Computed properties of HgSnBiAs (I212121)

This crystal was derived from ZnSnAs2 (I-42d) by replacing Zn by Hg, then replacing 50% of the As by Bi in an ordered pattern.

Method
Our DFT code relaxed the cell in r2SCAN, with our DFT code's soft PAW datasets, plane waves to 500 eV, Gaussian smearing of 0.1 eV. That geometry also served for the hybrid HSE06 (our DFT code). A copy was also relaxed with PBEsol (our DFT code).

Computing times, on virtual CPUs of a shared AMD EPYC server
Method | k-points | One run
r2SCAN (our DFT code) | 8×8×8 | 3.8 min on 2 CPUs
r2SCAN (VASP) | 8×8×8 | not given
PBEsol (our DFT code) | 8×8×8 | 4 min on 1 CPU
rSCAN (VASP) | 8×8×8 | not given
TASK (VASP) | 8×8×8 | not given
HSE06 (our DFT code) | 8×8×8 | 2.1 min on 16 CPUs
HISS+SOC (our DFT code) | 5×5×5 | 4.4 min on 16 CPUs
One run is the wall time to compute the 8-atom cell from scratch, at fixed geometry with those k-points, plus any analysis of its bands, orbitals and charges, which differs between methods.

HSE06 tends to make a metal's bands too wide and its moments too large, so a GGA is often nearer to measurement. The density of states is a broadened average over interpolated bands, and can be 20% or more from the value at the Fermi level itself.

Structure
The crystal is orthorhombic (I212121). Its primitive cell in JSON:
{"lattice_angstrom": [[-3.1507, 3.2478, 6.4678], [3.1507, -3.2478, 6.4678], [3.1507, 3.2478, -6.4678]], "species": ["Hg", "Hg", "As", "As", "Bi", "Bi", "Sn", "Sn"], "fractional": [[0.7779, 0.2779, 0.5], [0.9721, 0.9721, 0.0], [0.6076, 0.625, 0.4826], [0.1424, 0.125, 0.5174], [0.375, 0.9024, 0.0274], [0.875, 0.3476, 0.9726], [0.2529, 0.7529, 0.5], [0.4971, 0.4971, 0.0]]}

Properties
Property | Method and value
Formation energy (eV/atom) | r2SCAN gives 0.063, PBEsol gives 0.092
Volume per atom (Å³) | r2SCAN gives 33.09, PBEsol gives 32.48
Density of states within 0.4 eV of E_F (states/eV per atom) | r2SCAN gives 0.18, HSE06 gives 0.12, PBEsol gives 0.23

It has no band gap in r2SCAN. It has none in HSE06 either.

Stability
At 0 K, the machine-learned potential PET-OMAD-S finds a vibration that is very soft or unstable. In r2SCAN it is unstable against its elements.